Na3LiV4O12 (C2)

The starting structure is Materials Project mp-1221217.

VASP relaxed the atoms and the lattice in PBE+U, with PBE PAW potentials (Li_sv, O, Na_pv, V_pv), a 520 eV cutoff, Gaussian smearing of 0.05 eV, U = 3.25 eV on V d and 3×3×4 k-points along the computed cell's own vectors. r2SCAN was run once at that geometry, with no U, from the same starting spins. The spins are collinear and spin–orbit coupling is left out, so no moment has an orbital part. An atom's moment is the part within a sphere round it, so the atoms' moments needn't add up to the cell's.

Computing times, on virtual CPUs of a shared server
Method | k-points | Work | Runs | Total CPU time
PBE+U (VASP) | 3×3×4 | 1 cell of 20 atoms, relaxed | 4 | 61 min
r2SCAN (VASP) | 3×3×4 | 1 cell of 20 atoms, fixed geometry | 1 | 40 min
A total includes any relaxation, mostly from another method's geometry, and further runs for band edges, spin states, other properties or references, whose cells and meshes can differ.

The PBE+U formation energy is against the pure elements, each relaxed by the same method but with no U on V. It includes the fitted corrections of Wang et al. (2021) that the Materials Project uses: −0.687 eV for each O and −1.700 eV for each V. In a test on known compounds, such values lay typically 0.05 eV per atom from measured enthalpies, and over 0.18 in one case of ten. It doesn't show whether the crystal is stable against other compounds.

The crystal is monoclinic, C2 (No. 5), with a = 10.867 Å, b = 9.615 Å, c = 5.971 Å, β = 111.7°. These and the sites are of the conventional cell, and the computed one has 20 atoms.

Element | Site | Position | Spin moment in PBE+U (μB) | Spin moment in r2SCAN (μB)
Li | 2a | 0, 0.1266, 0 | 0.00 | 0.00
O | 4c | 0.1553, 0.5071, 0.1979 | 0.00 | 0.00
O | 4c | 0.1470, 0.4939, 0.6918 | 0.00 | 0.00
O | 4c | 0.3685, 0.7515, 0.0669 | 0.00 | 0.00
O | 4c | 0.3501, 0.2473, 0.5565 | 0.00 | 0.00
O | 4c | 0.3706, 0.3919, 0.0851 | 0.00 | 0.00
O | 4c | 0.1187, 0.0964, 0.3808 | 0.00 | 0.00
Na | 2a | 0, 0.7208, 0 | 0.00 | 0.00
Na | 2b | 0, 0.2737, 1/2 | 0.00 | 0.00
Na | 2b | 0, 0.9111, 1/2 | 0.00 | 0.00
V | 4c | 0.2942, 0.9081, 0.0152 | 0.00 | 0.00
V | 4c | 0.2858, 0.0878, 0.5042 | 0.00 | 0.00

Net spin moment of the 20-atom cell: PBE+U gives 0.00 μB, r2SCAN gives 0.00 μB
Formation energy: PBE+U gives −2.390 eV/atom
Volume: PBE+U gives 14.50 Å³ per atom

In PBE+U the state given has no atom with a moment of 0.1 μB or more, and a gap at the computed k-points. Its spins started with sizes of 3 μB on V. The crystal was first relaxed from a start with parallel spins, and two other patterns of signs were then tried at that geometry. Both ended with much the same moments as the first. An order that wasn't tried may lie lower. The relaxation kept the symmetry of the atoms and their starting spins. Any distortions of under 0.02 Å were then averaged out.